Relaxed structures: Ba2CuO3

The amount of Bi in Ba2CuO3 was varied, by putting it in place of one Cu atom in cells of 54 and 30 atoms. In each cell the atoms and the lattice relaxed.

Bi substituting for Cu in Ba2CuO3 (Immm), 11.1% Bi, relaxed in r2SCAN (doubtful: the cells may differ in a second way, such as a distortion that only some of them made, so their differences needn't come from the stated change):
{"group": "Imm2", "cell": {"a": 12.546, "b": 13.13, "c": 11.392}, "sites": [["Ba", "4d", 0, 0.1422, 0.9994], ["Ba", "4d", 0, 0.1457, 0.668], ["Ba", "4d", 0, 0.1461, 0.3323], ["Ba", "8e", 0.1645, 0.357, 0.5012], ["Ba", "8e", 0.1677, 0.3549, 0.1688], ["Ba", "8e", 0.1792, 0.3486, 0.8266], ["Bi", "2b", 0, 0.5, 0.9536], ["Cu", "2b", 0, 0.5, 0.3338], ["Cu", "2b", 0, 0.5, 0.6752], ["Cu", "4c", 0.1611, 0, 0.4999], ["Cu", "4c", 0.165, 0, 0.1668], ["Cu", "4c", 0.1675, 0, 0.8328], ["O", "2a", 0, 0, 0.1678], ["O", "2a", 0, 0, 0.4996], ["O", "2a", 0, 0, 0.8305], ["O", "4c", 0.1648, 0.5, 0.3342], ["O", "4c", 0.1695, 0.5, 0.004], ["O", "4c", 0.1716, 0.5, 0.6694], ["O", "4d", 0, 0.3426, 0.0141], ["O", "4d", 0, 0.3525, 0.6719], ["O", "4d", 0, 0.3534, 0.3345], ["O", "8e", 0.1642, 0.1466, 0.4986], ["O", "8e", 0.1657, 0.1476, 0.1669], ["O", "8e", 0.1685, 0.1467, 0.8331]]}

Bi substituting for Cu in Ba2CuO3 (Immm), 11.1% Bi, relaxed in PBEsol (doubtful: the cells may differ in a second way, such as a distortion that only some of them made, so their differences needn't come from the stated change):
{"group": "Imm2", "cell": {"a": 12.444, "b": 12.992, "c": 11.277}, "sites": [["Ba", "4d", 0, 0.1416, 0.9993], ["Ba", "4d", 0, 0.1459, 0.6678], ["Ba", "4d", 0, 0.1462, 0.3324], ["Ba", "8e", 0.1644, 0.3568, 0.5012], ["Ba", "8e", 0.1676, 0.3545, 0.1686], ["Ba", "8e", 0.1788, 0.3484, 0.8268], ["Bi", "2b", 0, 0.5, 0.9544], ["Cu", "2b", 0, 0.5, 0.3336], ["Cu", "2b", 0, 0.5, 0.6769], ["Cu", "4c", 0.1615, 0, 0.4997], ["Cu", "4c", 0.1654, 0, 0.167], ["Cu", "4c", 0.1676, 0, 0.8325], ["O", "2a", 0, 0, 0.1685], ["O", "2a", 0, 0, 0.4996], ["O", "2a", 0, 0, 0.8296], ["O", "4c", 0.165, 0.5, 0.3339], ["O", "4c", 0.1704, 0.5, 0.6695], ["O", "4c", 0.1717, 0.5, 0.0042], ["O", "4d", 0, 0.34, 0.014], ["O", "4d", 0, 0.3516, 0.6726], ["O", "4d", 0, 0.3527, 0.3343], ["O", "8e", 0.164, 0.1478, 0.4983], ["O", "8e", 0.1661, 0.1481, 0.1668], ["O", "8e", 0.1687, 0.1474, 0.8331]]}

Bi substituting for Cu in Ba2CuO3 (Immm), 11.1% Bi, relaxed in HSE06 (doubtful: the cells may differ in a second way, such as a distortion that only some of them made, so their differences needn't come from the stated change):
{"group": "Imm2", "cell": {"a": 12.79, "b": 13.01, "c": 11.32}, "sites": [["Ba", "4d", 0, 0.1452, 0.9973], ["Ba", "4d", 0, 0.1464, 0.6711], ["Ba", "4d", 0, 0.1489, 0.3326], ["Ba", "8e", 0.1655, 0.3574, 0.5009], ["Ba", "8e", 0.1687, 0.3567, 0.1678], ["Ba", "8e", 0.1834, 0.3508, 0.8233], ["Bi", "2b", 0, 0.5, 0.9502], ["Cu", "2b", 0, 0.5, 0.3359], ["Cu", "2b", 0, 0.5, 0.6759], ["Cu", "4c", 0.1578, 0, 0.1651], ["Cu", "4c", 0.1586, 0, 0.5003], ["Cu", "4c", 0.1656, 0, 0.8337], ["O", "2a", 0, 0, 0.1653], ["O", "2a", 0, 0, 0.5001], ["O", "2a", 0, 0, 0.833], ["O", "4c", 0.1472, 0.5, 0.3346], ["O", "4c", 0.1693, 0.5, 0.9959], ["O", "4c", 0.1897, 0.5, 0.6655], ["O", "4d", 0, 0.3496, 0.0233], ["O", "4d", 0, 0.3529, 0.6742], ["O", "4d", 0, 0.3534, 0.3378], ["O", "8e", 0.159, 0.15, 0.1678], ["O", "8e", 0.1619, 0.1458, 0.4999], ["O", "8e", 0.1729, 0.1485, 0.8336]]}

Bi substituting for Cu in Ba2CuO3 (Immm), 11.1% Bi, relaxed in HISS (doubtful: the cells may differ in a second way, such as a distortion that only some of them made, so their differences needn't come from the stated change):
{"group": "Imm2", "cell": {"a": 12.839, "b": 12.947, "c": 11.262}, "sites": [["Ba", "4d", 0, 0.1459, 0.995], ["Ba", "4d", 0, 0.1464, 0.6726], ["Ba", "4d", 0, 0.1505, 0.3334], ["Ba", "8e", 0.1666, 0.3573, 0.5002], ["Ba", "8e", 0.1697, 0.3569, 0.1682], ["Ba", "8e", 0.1836, 0.3514, 0.8237], ["Bi", "2b", 0, 0.5, 0.9505], ["Cu", "2b", 0, 0.5, 0.3359], ["Cu", "2b", 0, 0.5, 0.6735], ["Cu", "4c", 0.1552, 0, 0.1648], ["Cu", "4c", 0.1576, 0, 0.5004], ["Cu", "4c", 0.1641, 0, 0.8339], ["O", "2a", 0, 0, 0.1655], ["O", "2a", 0, 0, 0.4998], ["O", "2a", 0, 0, 0.8332], ["O", "4c", 0.1413, 0.5, 0.3344], ["O", "4c", 0.1681, 0.5, 0.996], ["O", "4c", 0.197, 0.5, 0.6644], ["O", "4d", 0, 0.3517, 0.0254], ["O", "4d", 0, 0.354, 0.6735], ["O", "4d", 0, 0.3553, 0.338], ["O", "8e", 0.1569, 0.1481, 0.1679], ["O", "8e", 0.1614, 0.1451, 0.4996], ["O", "8e", 0.175, 0.1509, 0.8341]]}

Bi substituting for Cu in Ba2CuO3 (Immm), 20% Bi, relaxed in r2SCAN (doubtful: the cells may differ in a second way, such as a distortion that only some of them made, so their differences needn't come from the stated change):
{"group": "C2/m", "cell": {"a": 12.217, "b": 13.311, "c": 8.704, "beta": 131.78}, "sites": [["Ba", "4g", 0, 0.3629, 0], ["Ba", "8j", 0.1032, 0.1466, 0.4084], ["Ba", "8j", 0.1987, 0.3512, 0.8014], ["Bi", "2a", 0, 0, 0], ["Cu", "4i", 0.0897, 0.5, 0.3924], ["Cu", "4i", 0.1933, 0, 0.8009], ["O", "2c", 0, 0, 0.5], ["O", "4g", 0, 0.1754, 0], ["O", "4i", 0.1015, 0.5, 0.8877], ["O", "4i", 0.2219, 0, 0.3348], ["O", "8j", 0.0939, 0.3545, 0.396], ["O", "8j", 0.1969, 0.1439, 0.7981]]}

Bi substituting for Cu in Ba2CuO3 (Immm), 20% Bi, relaxed in PBEsol (doubtful: the cells may differ in a second way, such as a distortion that only some of them made, so their differences needn't come from the stated change):
{"group": "C2/m", "cell": {"a": 12.073, "b": 13.167, "c": 8.607, "beta": 131.46}, "sites": [["Ba", "4g", 0, 0.3633, 0], ["Ba", "8j", 0.1041, 0.1468, 0.4101], ["Ba", "8j", 0.1978, 0.3505, 0.8004], ["Bi", "2a", 0, 0, 0], ["Cu", "4i", 0.0895, 0.5, 0.3925], ["Cu", "4i", 0.1925, 0, 0.8027], ["O", "2c", 0, 0, 0.5], ["O", "4g", 0, 0.1755, 0], ["O", "4i", 0.1036, 0.5, 0.8898], ["O", "4i", 0.2208, 0, 0.3327], ["O", "8j", 0.0942, 0.3532, 0.3958], ["O", "8j", 0.1962, 0.145, 0.7987]]}

Bi substituting for Cu in Ba2CuO3 (Immm), 20% Bi, relaxed in HSE06 (doubtful: the cells may differ in a second way, such as a distortion that only some of them made, so their differences needn't come from the stated change):
{"group": "C2/m", "cell": {"a": 12.172, "b": 13.266, "c": 8.691, "beta": 131.25}, "sites": [["Ba", "4g", 0, 0.3627, 0], ["Ba", "8j", 0.1011, 0.1464, 0.4064], ["Ba", "8j", 0.1998, 0.3519, 0.8038], ["Bi", "2a", 0, 0, 0], ["Cu", "4i", 0.0942, 0.5, 0.3984], ["Cu", "4i", 0.1914, 0, 0.7981], ["O", "2c", 0, 0, 0.5], ["O", "4g", 0, 0.1759, 0], ["O", "4i", 0.0893, 0.5, 0.8702], ["O", "4i", 0.2206, 0, 0.335], ["O", "8j", 0.0966, 0.3559, 0.4005], ["O", "8j", 0.1983, 0.1443, 0.7991]]}

Bi substituting for Cu in Ba2CuO3 (Immm), 20% Bi, relaxed in HISS (doubtful: the cells may differ in a second way, such as a distortion that only some of them made, so their differences needn't come from the stated change):
{"group": "C2/m", "cell": {"a": 12.092, "b": 13.176, "c": 8.663, "beta": 130.5}, "sites": [["Ba", "4g", 0, 0.3637, 0], ["Ba", "8j", 0.1004, 0.1472, 0.4068], ["Ba", "8j", 0.2002, 0.3515, 0.806], ["Bi", "2a", 0, 0, 0], ["Cu", "4i", 0.101, 0.5, 0.4079], ["Cu", "4i", 0.1886, 0, 0.7939], ["O", "2c", 0, 0, 0.5], ["O", "4g", 0, 0.1758, 0], ["O", "4i", 0.0742, 0.5, 0.8478], ["O", "4i", 0.2185, 0, 0.3329], ["O", "8j", 0.1016, 0.3575, 0.4075], ["O", "8j", 0.2005, 0.1449, 0.802]]}
